Computed properties of La3Au3As2PH3 (R3)

This crystal was modelled from LaAuAsH (P3m1) by replacing 33.3% of the As by P in an ordered pattern.

How was it computed?
Structure relaxed by r2SCAN in the program VASP. Also run on that structure: the hybrid HSE06 (VASP). Relaxed separately: PBEsol (VASP).

Computing times, on virtual CPUs of a shared AMD EPYC server
Method | k-points | One run
r2SCAN (VASP) | 4×4×4 | 2.3 min on 4 CPUs
PBEsol (VASP) | 4×4×4 | 3.7 min on 1 CPU
r2SCAN+rVV10 (VASP) | 4×4×4 | 7.1 min on 8 CPUs
PBE0 (VASP) | 3×3×3 | 4.4 min on 16 CPUs
HSE06 (VASP) | 3×3×3 | 3.8 min on 16 CPUs
One run is the wall time to compute the 12-atom cell from scratch, at fixed geometry with those k-points, plus any analysis of its bands, orbitals and charges, which differs between methods.

The formation energy's elemental references include orthorhombic P.

Where are the atoms?
data_La3Au3As2PH3
_symmetry_space_group_name_H-M 'R3'
_symmetry_Int_Tables_number 146
_cell_length_a 7.494
_cell_length_b 7.494
_cell_length_c 13.669
_cell_angle_alpha 90
_cell_angle_beta 90
_cell_angle_gamma 120
loop_
_atom_site_label
_atom_site_fract_x
_atom_site_fract_y
_atom_site_fract_z
H1 0.33 0.3339 0.0235
P1 0 0 0.5378
As1 0 0 0.862
As2 0 0 0.1994
La1 0.0035 0.3405 0.3319
Au1 0.3311 0.3499 0.1537

What is known of its stability?
At 0 K, PBEsol finds no imaginary vibration at the zone centre. Its r2SCAN energy of mixing from LaAuAsH and LaAuPH in the P3m1 structure is −3 meV/atom.

What does the calculation predict?
Band gap (eV): r2SCAN gives 0.63, HSE06 gives 0.72, PBEsol gives 0.20
Formation energy (eV/atom): r2SCAN gives −0.925, PBEsol gives −0.853
Volume per atom (Å³): r2SCAN gives 18.47, PBEsol gives 17.73
Bulk modulus (GPa): r2SCAN gives 86, PBEsol gives 91

In r2SCAN the gap is indirect. VdW-DF2 in the program VASP disagrees on the volume per atom, giving 20.88 Å³. r2SCAN in the program GPAW has no result, as it didn't converge within the allowed steps. LDA in the program GPAW has no result, as it didn't converge within the allowed steps.